Relaxed structures: AlBNP

Biaxial strain was applied to AlBNP in the (010) plane. Positive strain is tensile. Indices refer to the conventional cell of the ordered crystal (Pmm2). The atoms and the rest of the lattice relaxed, so that the only stress is the imposed one.

AlBNP (Pmm2), relaxed in LDA (VASP):
{"group": "Pmm2", "cell": {"a": 2.745, "b": 3.349, "c": 4.745}, "sites": [["Al", "1a", 0, 0, 0.913], ["B", "1d", 0.5, 0.5, 0.5483], ["N", "1b", 0, 0.5, 0.7221], ["P", "1c", 0.5, 0, 0.3167]]}

AlBNP (Pmm2), relaxed in r2SCAN-L (VASP):
{"group": "Pmm2", "cell": {"a": 2.808, "b": 3.331, "c": 4.773}, "sites": [["Al", "1a", 0, 0, 0.9182], ["B", "1d", 0.5, 0.5, 0.5454], ["N", "1b", 0, 0.5, 0.724], ["P", "1c", 0.5, 0, 0.3123]]}

AlBNP (Pmm2), relaxed in r2SCAN+D4 (VASP):
{"group": "Pmm2", "cell": {"a": 2.791, "b": 3.334, "c": 4.746}, "sites": [["Al", "1a", 0, 0, 0.9162], ["B", "1d", 0.5, 0.5, 0.5462], ["N", "1b", 0, 0.5, 0.7244], ["P", "1c", 0.5, 0, 0.3132]]}

AlBNP (Pmm2), -1% biaxial strain in the (010) plane, relaxed in r2SCAN (our DFT code):
{"group": "Pmm2", "cell": {"a": 2.769, "b": 3.374, "c": 4.723}, "sites": [["Al", "1a", 0, 0, 0.9131], ["B", "1d", 0.5, 0.5, 0.547], ["N", "1b", 0, 0.5, 0.7252], ["P", "1c", 0.5, 0, 0.3148]]}

AlBNP (Pmm2), -1% biaxial strain in the (010) plane, relaxed in PBEsol (our DFT code):
{"group": "Pmm2", "cell": {"a": 2.726, "b": 3.419, "c": 4.717}, "sites": [["Al", "1a", 0, 0, 0.9074], ["B", "1d", 0.5, 0.5, 0.5484], ["N", "1b", 0, 0.5, 0.7243], ["P", "1c", 0.5, 0, 0.3198]]}

AlBNP (Pmm2), -1% biaxial strain in the (010) plane, relaxed in LDA (VASP):
{"group": "Pmm2", "cell": {"a": 2.717, "b": 3.388, "c": 4.697}, "sites": [["Al", "1a", 0, 0, 0.9089], ["B", "1d", 0.5, 0.5, 0.5485], ["N", "1b", 0, 0.5, 0.7237], ["P", "1c", 0.5, 0, 0.3189]]}

AlBNP (Pmm2), -1% biaxial strain in the (010) plane, relaxed in r2SCAN-L (VASP):
{"group": "Pmm2", "cell": {"a": 2.78, "b": 3.361, "c": 4.725}, "sites": [["Al", "1a", 0, 0, 0.9157], ["B", "1d", 0.5, 0.5, 0.5454], ["N", "1b", 0, 0.5, 0.7252], ["P", "1c", 0.5, 0, 0.3137]]}

AlBNP (Pmm2), -1% biaxial strain in the (010) plane, relaxed in r2SCAN+D4 (VASP):
{"group": "Pmm2", "cell": {"a": 2.763, "b": 3.363, "c": 4.7}, "sites": [["Al", "1a", 0, 0, 0.9134], ["B", "1d", 0.5, 0.5, 0.5464], ["N", "1b", 0, 0.5, 0.7258], ["P", "1c", 0.5, 0, 0.3145]]}

AlBNP (Pmm2), -1% biaxial strain in the (010) plane, relaxed in HSE06 (our DFT code):
{"group": "Pmm2", "cell": {"a": 2.706, "b": 3.411, "c": 4.733}, "sites": [["Al", "1a", 0, 0, 0.9063], ["B", "1d", 0.5, 0.5, 0.5491], ["N", "1b", 0, 0.5, 0.7255], ["P", "1c", 0.5, 0, 0.319]]}

AlBNP (Pmm2), -2% biaxial strain in the (010) plane, relaxed in r2SCAN (our DFT code):
{"group": "Pmm2", "cell": {"a": 2.741, "b": 3.408, "c": 4.675}, "sites": [["Al", "1a", 0, 0, 0.9097], ["B", "1d", 0.5, 0.5, 0.5472], ["N", "1b", 0, 0.5, 0.7267], ["P", "1c", 0.5, 0, 0.3165]]}

AlBNP (Pmm2), -2% biaxial strain in the (010) plane, relaxed in PBEsol (our DFT code):
{"group": "Pmm2", "cell": {"a": 2.699, "b": 3.461, "c": 4.669}, "sites": [["Al", "1a", 0, 0, 0.9026], ["B", "1d", 0.5, 0.5, 0.5488], ["N", "1b", 0, 0.5, 0.7264], ["P", "1c", 0.5, 0, 0.3222]]}

AlBNP (Pmm2), -2% biaxial strain in the (010) plane, relaxed in LDA (VASP):
{"group": "Pmm2", "cell": {"a": 2.69, "b": 3.429, "c": 4.65}, "sites": [["Al", "1a", 0, 0, 0.9043], ["B", "1d", 0.5, 0.5, 0.5488], ["N", "1b", 0, 0.5, 0.7257], ["P", "1c", 0.5, 0, 0.3211]]}

AlBNP (Pmm2), -2% biaxial strain in the (010) plane, relaxed in r2SCAN-L (VASP):
{"group": "Pmm2", "cell": {"a": 2.751, "b": 3.391, "c": 4.678}, "sites": [["Al", "1a", 0, 0, 0.913], ["B", "1d", 0.5, 0.5, 0.5454], ["N", "1b", 0, 0.5, 0.7265], ["P", "1c", 0.5, 0, 0.3152]]}

AlBNP (Pmm2), -2% biaxial strain in the (010) plane, relaxed in r2SCAN+D4 (VASP):
{"group": "Pmm2", "cell": {"a": 2.735, "b": 3.396, "c": 4.652}, "sites": [["Al", "1a", 0, 0, 0.9101], ["B", "1d", 0.5, 0.5, 0.5465], ["N", "1b", 0, 0.5, 0.7273], ["P", "1c", 0.5, 0, 0.3161]]}

AlBNP (Pmm2), -2% biaxial strain in the (010) plane, relaxed in HSE06 (our DFT code):
{"group": "Pmm2", "cell": {"a": 2.678, "b": 3.445, "c": 4.685}, "sites": [["Al", "1a", 0, 0, 0.9037], ["B", "1d", 0.5, 0.5, 0.5484], ["N", "1b", 0, 0.5, 0.7272], ["P", "1c", 0.5, 0, 0.3208]]}

AlBNP (Pmm2), -3% biaxial strain in the (010) plane, relaxed in r2SCAN (our DFT code):
{"group": "Pmm2", "cell": {"a": 2.713, "b": 3.447, "c": 4.628}, "sites": [["Al", "1a", 0, 0, 0.9053], ["B", "1d", 0.5, 0.5, 0.5476], ["N", "1b", 0, 0.5, 0.7285], ["P", "1c", 0.5, 0, 0.3186]]}

AlBNP (Pmm2), -3% biaxial strain in the (010) plane, relaxed in PBEsol (our DFT code):
{"group": "Pmm2", "cell": {"a": 2.671, "b": 3.503, "c": 4.622}, "sites": [["Al", "1a", 0, 0, 0.8976], ["B", "1d", 0.5, 0.5, 0.5491], ["N", "1b", 0, 0.5, 0.7287], ["P", "1c", 0.5, 0, 0.3246]]}

AlBNP (Pmm2), -3% biaxial strain in the (010) plane, relaxed in LDA (VASP):
{"group": "Pmm2", "cell": {"a": 2.662, "b": 3.471, "c": 4.602}, "sites": [["Al", "1a", 0, 0, 0.8994], ["B", "1d", 0.5, 0.5, 0.5491], ["N", "1b", 0, 0.5, 0.7279], ["P", "1c", 0.5, 0, 0.3236]]}

AlBNP (Pmm2), -3% biaxial strain in the (010) plane, relaxed in r2SCAN-L (VASP):
{"group": "Pmm2", "cell": {"a": 2.723, "b": 3.428, "c": 4.63}, "sites": [["Al", "1a", 0, 0, 0.9091], ["B", "1d", 0.5, 0.5, 0.5456], ["N", "1b", 0, 0.5, 0.7283], ["P", "1c", 0.5, 0, 0.3171]]}

AlBNP (Pmm2), -3% biaxial strain in the (010) plane, relaxed in r2SCAN+D4 (VASP):
{"group": "Pmm2", "cell": {"a": 2.708, "b": 3.434, "c": 4.605}, "sites": [["Al", "1a", 0, 0, 0.9057], ["B", "1d", 0.5, 0.5, 0.5468], ["N", "1b", 0, 0.5, 0.7292], ["P", "1c", 0.5, 0, 0.3182]]}

AlBNP (Pmm2), -3% biaxial strain in the (010) plane, relaxed in HSE06 (our DFT code):
{"group": "Pmm2", "cell": {"a": 2.651, "b": 3.473, "c": 4.637}, "sites": [["Al", "1a", 0, 0, 0.9009], ["B", "1d", 0.5, 0.5, 0.548], ["N", "1b", 0, 0.5, 0.7289], ["P", "1c", 0.5, 0, 0.3222]]}

AlBNP (Pmm2), -3% biaxial strain in the (010) plane, other dimensions held, relaxed in r2SCAN (our DFT code):
{"group": "Pmm2", "cell": {"a": 2.713, "b": 3.345, "c": 4.628}, "sites": [["Al", "1a", 0, 0, 0.9111], ["B", "1d", 0.5, 0.5, 0.5464], ["N", "1b", 0, 0.5, 0.7268], ["P", "1c", 0.5, 0, 0.3157]]}

AlBNP (Pmm2), -3% biaxial strain in the (010) plane, other dimensions held, relaxed in PBEsol (our DFT code):
{"group": "Pmm2", "cell": {"a": 2.671, "b": 3.377, "c": 4.622}, "sites": [["Al", "1a", 0, 0, 0.9062], ["B", "1d", 0.5, 0.5, 0.5472], ["N", "1b", 0, 0.5, 0.7263], ["P", "1c", 0.5, 0, 0.3202]]}

AlBNP (Pmm2), -3% biaxial strain in the (010) plane, other dimensions held, relaxed in LDA (VASP):
{"group": "Pmm2", "cell": {"a": 2.662, "b": 3.349, "c": 4.602}, "sites": [["Al", "1a", 0, 0, 0.9076], ["B", "1d", 0.5, 0.5, 0.5474], ["N", "1b", 0, 0.5, 0.7256], ["P", "1c", 0.5, 0, 0.3194]]}

AlBNP (Pmm2), -3% biaxial strain in the (010) plane, other dimensions held, relaxed in r2SCAN-L (VASP):
{"group": "Pmm2", "cell": {"a": 2.723, "b": 3.332, "c": 4.63}, "sites": [["Al", "1a", 0, 0, 0.914], ["B", "1d", 0.5, 0.5, 0.5448], ["N", "1b", 0, 0.5, 0.7266], ["P", "1c", 0.5, 0, 0.3146]]}

AlBNP (Pmm2), -3% biaxial strain in the (010) plane, other dimensions held, relaxed in r2SCAN+D4 (VASP):
{"group": "Pmm2", "cell": {"a": 2.708, "b": 3.334, "c": 4.605}, "sites": [["Al", "1a", 0, 0, 0.9114], ["B", "1d", 0.5, 0.5, 0.5458], ["N", "1b", 0, 0.5, 0.7274], ["P", "1c", 0.5, 0, 0.3154]]}

AlBNP (Pmm2), -3% biaxial strain in the (010) plane, other dimensions held, relaxed in HSE06 (our DFT code):
{"group": "Pmm2", "cell": {"a": 2.651, "b": 3.381, "c": 4.637}, "sites": [["Al", "1a", 0, 0, 0.9051], ["B", "1d", 0.5, 0.5, 0.5474], ["N", "1b", 0, 0.5, 0.7275], ["P", "1c", 0.5, 0, 0.3199]]}
